Magnetic moments of Gd2Ni14Sn3 (R3m)

The starting structure is that of Tb2Co14Ga3 (R3m), with Tb replaced by Gd, Ga replaced by Sn, and Co replaced by Ni.

VASP relaxed the atoms and the lattice in PBE+U, with PBE PAW potentials (Ni_pv, Sn_d, Gd), a 520 eV cutoff, Gaussian smearing of 0.1 eV, U = 6 eV on Gd f and 4×4×4 k-points along the computed cell's own vectors. The spins are collinear and spin–orbit coupling is left out, so no moment has an orbital part. An atom's moment is the part within a sphere round it, so the atoms' moments needn't add up to the cell's. In a test, a search of spin orders like the one below ended with antiparallel spins for three in four known antiferromagnets, and with parallel ones for seven in eight ferromagnets.

Computing times, on virtual CPUs of a shared server
Method | k-points | Work | Runs | Total CPU time
PBE+U (VASP) | 4×4×4 | 1 cell of 19 atoms, relaxed | 4 | 11 h
A total includes any relaxation, mostly from another method's geometry, and further runs for band edges, spin states, other properties or references, whose cells and meshes can differ.

The PBE+U formation energy is against the pure elements, each relaxed by the same method, and has no fitted corrections. In a test on known compounds, such values lay typically 0.05 eV per atom from measured enthalpies, and over 0.18 in one case of ten. It doesn't show whether the crystal is stable against other compounds.

Property | Method and value
Net spin moment of the 19-atom cell | PBE+U gives 13.95 μB
Formation energy | PBE+U gives −0.256 eV/atom
Volume | PBE+U gives 14.18 Å³ per atom

In PBE+U the state given has parallel spins, and no gap or one of under 0.1 eV. Its spins started with sizes of 1.5 μB on Ni and 7 μB on Gd. The crystal was first relaxed from a start with the spin of Gd opposed to those of the 3d metals, and two other patterns of signs were then tried at that geometry. The first state is the one given. The nearest other had antiparallel spins that don't cancel, with a net moment of 0.19 μB for this cell, and lay within 1 meV per atom of Gd of it, above or below. So small a difference leaves the true order open. The relaxation kept the symmetry of the atoms and their starting spins. Any distortions of under 0.02 Å were then averaged out.

The crystal is trigonal (R3m). Its 19-atom cell in extended XYZ format, in Å:
19
Lattice="4.3104 2.4886 4.187 -4.3104 2.4886 4.187 0 -4.9773 4.187" pbc="T T T"
Ni 0 0 11.358
Ni 0 0 1.188
Ni 0 -2.404 2.112
Ni -2.082 1.202 2.112
Ni 2.082 1.202 2.112
Ni -1.822 2.461 4.224
Ni 3.042 0.347 4.224
Ni -1.22 -2.808 4.224
Ni 1.22 -2.808 4.224
Ni -3.042 0.347 4.224
Ni 1.822 2.461 4.224
Ni 2.227 1.285 6.443
Ni 0 -2.571 6.443
Ni -2.227 1.285 6.443
Sn -2.14 -1.235 6.129
Sn 0 2.471 6.129
Sn 2.14 -1.235 6.129
Gd 0 0 8.282
Gd 0 0 3.981

Spin moments in μB, in the same order of atoms:
PBE+U: −0.03 −0.08 −0.02 −0.02 −0.02 −0.04 −0.04 −0.04 −0.04 −0.04 −0.04 −0.02 −0.02 −0.02 0.00 0.00 0.00 6.91 6.90